Relaxed structures: AgCNS

In AgCNS, a fraction x of the Ag atoms was replaced by Au. Every composition used one cell of 16 atoms with 4 of these sites, and the atoms and the lattice relaxed.

AgCNS (Pnnm), relaxed in LDA (VASP):
{"group": "Pnnm", "cell": {"a": 6.702, "b": 10.93, "c": 3.948}, "sites": [["Ag", "4g", 0.1658, 0.1419, 0], ["C", "4g", 0.1448, 0.3713, 0.5], ["N", "4g", 0.2468, 0.4584, 0.5], ["S", "4g", 0.0101, 0.2459, 0.5]]}

Ag3AuC4N4S4 (Pm), unstable to distortion according to a learned potential, relaxed in r2SCAN (our DFT code):
{"group": "Pm", "cell": {"a": 7.147, "b": 4.008, "c": 11.224, "beta": 91.04}, "sites": [["Ag", "1a", 0.1745, 0, 0.8585], ["Ag", "1b", 0.3173, 0.5, 0.3593], ["Ag", "1b", 0.672, 0.5, 0.6406], ["Au", "1a", 0.8527, 0, 0.1307], ["C", "1a", 0.3564, 0, 0.1315], ["C", "1a", 0.6484, 0, 0.8735], ["C", "1b", 0.1447, 0.5, 0.6295], ["C", "1b", 0.8457, 0.5, 0.3693], ["N", "1a", 0.2732, 0, 0.0411], ["N", "1a", 0.7409, 0, 0.9602], ["N", "1b", 0.2376, 0.5, 0.5451], ["N", "1b", 0.757, 0.5, 0.4554], ["S", "1a", 0.473, 0, 0.2592], ["S", "1a", 0.5206, 0, 0.7498], ["S", "1b", 0.0179, 0.5, 0.751], ["S", "1b", 0.9682, 0.5, 0.2454]]}

Ag3AuC4N4S4 (Pm), unstable to distortion according to a learned potential, relaxed in HSE06 (our DFT code):
{"group": "Pm", "cell": {"a": 7.352, "b": 4.222, "c": 11.485, "beta": 91.7}, "sites": [["Ag", "1a", 0.2156, 0, 0.8371], ["Ag", "1b", 0.2874, 0.5, 0.3393], ["Ag", "1b", 0.7121, 0.5, 0.6612], ["Au", "1a", 0.8273, 0, 0.1554], ["C", "1a", 0.3308, 0, 0.119], ["C", "1a", 0.6716, 0, 0.8864], ["C", "1b", 0.1633, 0.5, 0.6161], ["C", "1b", 0.8205, 0.5, 0.3808], ["N", "1a", 0.2675, 0, 0.0254], ["N", "1a", 0.7433, 0, 0.9775], ["N", "1b", 0.2323, 0.5, 0.5268], ["N", "1b", 0.7533, 0.5, 0.4707], ["S", "1a", 0.424, 0, 0.2518], ["S", "1a", 0.5676, 0, 0.7563], ["S", "1b", 0.0648, 0.5, 0.7442], ["S", "1b", 0.9188, 0.5, 0.2521]]}

AgAuC2N2S2 (Pmn21), unstable to distortion according to a learned potential, relaxed in HISS (our DFT code):
{"group": "Pmn2_1", "cell": {"a": 4.153, "b": 7.36, "c": 11.311}, "sites": [["Ag", "2a", 0, 0.546, 0.8445], ["Au", "2a", 0, 0.918, 0.1475], ["C", "2a", 0, 0.0774, 0.8802], ["C", "2a", 0, 0.404, 0.1225], ["N", "2a", 0, 0.0068, 0.9706], ["N", "2a", 0, 0.4705, 0.0307], ["S", "2a", 0, 0.1819, 0.7505], ["S", "2a", 0, 0.3066, 0.2536]]}

AgAuC2N2S2 (Pmn21), unstable to distortion according to a learned potential, relaxed in HSE06 (our DFT code):
{"group": "Pmn2_1", "cell": {"a": 4.165, "b": 7.505, "c": 11.363}, "sites": [["Ag", "2a", 0, 0.5434, 0.8426], ["Au", "2a", 0, 0.921, 0.1499], ["C", "2a", 0, 0.0742, 0.8819], ["C", "2a", 0, 0.4067, 0.1206], ["N", "2a", 0, 0.0057, 0.9731], ["N", "2a", 0, 0.4692, 0.0274], ["S", "2a", 0, 0.1747, 0.7516], ["S", "2a", 0, 0.3152, 0.2529]]}

AgAu3C4N4S4 (Pm), unstable to distortion according to a learned potential, relaxed in r2SCAN (our DFT code):
{"group": "Pm", "cell": {"a": 7.803, "b": 3.748, "c": 10.622, "beta": 90.94}, "sites": [["Ag", "1b", 0.3623, 0.5, 0.3969], ["Au", "1a", 0.1348, 0, 0.9009], ["Au", "1a", 0.8629, 0, 0.1014], ["Au", "1b", 0.6429, 0.5, 0.5996], ["C", "1a", 0.3801, 0, 0.144], ["C", "1a", 0.6234, 0, 0.8548], ["C", "1b", 0.1171, 0.5, 0.6458], ["C", "1b", 0.878, 0.5, 0.3566], ["N", "1a", 0.2956, 0, 0.0524], ["N", "1a", 0.7038, 0, 0.9482], ["N", "1b", 0.1983, 0.5, 0.5548], ["N", "1b", 0.7924, 0.5, 0.4455], ["S", "1a", 0.5045, 0, 0.2699], ["S", "1a", 0.5056, 0, 0.7248], ["S", "1b", 0.0003, 0.5, 0.2318], ["S", "1b", 0.998, 0.5, 0.7726]]}

AuCNS (Pnnm), unstable to distortion according to a learned potential, relaxed in r2SCAN (our DFT code):
{"group": "Pnnm", "cell": {"a": 7.908, "b": 10.628, "c": 3.688}, "sites": [["Au", "4g", 0.142, 0.0961, 0], ["C", "4g", 0.1215, 0.3534, 0.5], ["N", "4g", 0.2015, 0.4455, 0.5], ["S", "4g", 0.0042, 0.2257, 0.5]]}

AuCNS (Pnnm), unstable to distortion according to a learned potential, relaxed in HISS (our DFT code):
{"group": "Pnnm", "cell": {"a": 8.001, "b": 10.681, "c": 3.922}, "sites": [["Au", "4g", 0.1471, 0.106, 0], ["C", "4g", 0.1372, 0.3541, 0.5], ["N", "4g", 0.2109, 0.4463, 0.5], ["S", "4g", 0.0281, 0.2234, 0.5]]}

AuCNS (Pnnm), unstable to distortion according to a learned potential, relaxed in HSE06 (our DFT code):
{"group": "Pnnm", "cell": {"a": 8.306, "b": 10.698, "c": 3.943}, "sites": [["Au", "4g", 0.1482, 0.1025, 0], ["C", "4g", 0.1427, 0.3502, 0.5], ["N", "4g", 0.2141, 0.4432, 0.5], ["S", "4g", 0.0368, 0.2195, 0.5]]}
